Relaxed structures: HfSn3S2Se6

Biaxial strain was applied to HfSn3S2Se6 in the (0001) plane. Positive strain is tensile. The atoms and the rest of the lattice relaxed, so that the only stress is the imposed one.

HfSn3S2Se6 (P3m1), -0.8% biaxial strain in the (0001) plane, relaxed in PBE+D3(BJ) (VASP):
{"group": "P3m1", "cell": {"a": 3.74, "c": 24.122}, "sites": [["Hf", "1a", 0, 0, 0.4991], ["S", "1b", "1/3", "2/3", 0.4426], ["S", "1b", "1/3", "2/3", 0.6826], ["Se", "1b", "1/3", "2/3", 0.1863], ["Se", "1b", "1/3", "2/3", 0.9312], ["Se", "1c", "2/3", "1/3", 0.0661], ["Se", "1c", "2/3", "1/3", 0.321], ["Se", "1c", "2/3", "1/3", 0.5653], ["Se", "1c", "2/3", "1/3", 0.8104], ["Sn", "1a", 0, 0, 0.2538], ["Sn", "1a", 0, 0, 0.7432], ["Sn", "1a", 0, 0, 0.9987]]}

HfSn3S2Se6 (P3m1), +0.8% biaxial strain in the (0001) plane, relaxed in PBE+D3(BJ) (VASP):
{"group": "P3m1", "cell": {"a": 3.8, "c": 23.811}, "sites": [["Hf", "1a", 0, 0, 0.4992], ["S", "1b", "1/3", "2/3", 0.4432], ["S", "1b", "1/3", "2/3", 0.6833], ["Se", "1b", "1/3", "2/3", 0.1855], ["Se", "1b", "1/3", "2/3", 0.9311], ["Se", "1c", "2/3", "1/3", 0.0661], ["Se", "1c", "2/3", "1/3", 0.3203], ["Se", "1c", "2/3", "1/3", 0.5652], ["Se", "1c", "2/3", "1/3", 0.811], ["Sn", "1a", 0, 0, 0.253], ["Sn", "1a", 0, 0, 0.7438], ["Sn", "1a", 0, 0, 0.9986]]}

HfSn3S2Se6 (P3m1), +1.6% biaxial strain in the (0001) plane, relaxed in PBE+D3(BJ) (VASP):
{"group": "P3m1", "cell": {"a": 3.831, "c": 23.638}, "sites": [["Hf", "1a", 0, 0, 0.4992], ["S", "1b", "1/3", "2/3", 0.4435], ["S", "1b", "1/3", "2/3", 0.6837], ["Se", "1b", "1/3", "2/3", 0.1849], ["Se", "1b", "1/3", "2/3", 0.931], ["Se", "1c", "2/3", "1/3", 0.0661], ["Se", "1c", "2/3", "1/3", 0.3199], ["Se", "1c", "2/3", "1/3", 0.5651], ["Se", "1c", "2/3", "1/3", 0.8114], ["Sn", "1a", 0, 0, 0.2525], ["Sn", "1a", 0, 0, 0.7442], ["Sn", "1a", 0, 0, 0.9986]]}

HfSn3S2Se6 (P3m1), +1.6% biaxial strain in the (0001) plane, other dimensions held, relaxed in PBE+D3(BJ) (VASP) (doubtful):
{"group": "P3m1", "cell": {"a": 3.831, "c": 23.988}, "sites": [["Hf", "1a", 0, 0, 0.4992], ["S", "1b", "1/3", "2/3", 0.4443], ["S", "1b", "1/3", "2/3", 0.6841], ["Se", "1b", "1/3", "2/3", 0.1861], ["Se", "1b", "1/3", "2/3", 0.9319], ["Se", "1c", "2/3", "1/3", 0.0653], ["Se", "1c", "2/3", "1/3", 0.3194], ["Se", "1c", "2/3", "1/3", 0.5643], ["Se", "1c", "2/3", "1/3", 0.8102], ["Sn", "1a", 0, 0, 0.2528], ["Sn", "1a", 0, 0, 0.7438], ["Sn", "1a", 0, 0, 0.9986]]}
